Relaxed structures: GaAl3N4

In GaAl3N4, a fraction x of the Ga atoms was replaced by Sc. Every composition used one cell of 16 atoms with 2 of these sites, and the atoms and the lattice relaxed.

ScAl3N4 (P-43m), relaxed in PBEsol (VASP):
{"group": "P-43m", "cell": {"a": 4.5}, "sites": [["Al", "3c", 0, 0.5, 0.5], ["N", "4e", 0.2628, 0.2628, 0.7372], ["Sc", "1a", 0, 0, 0]]}
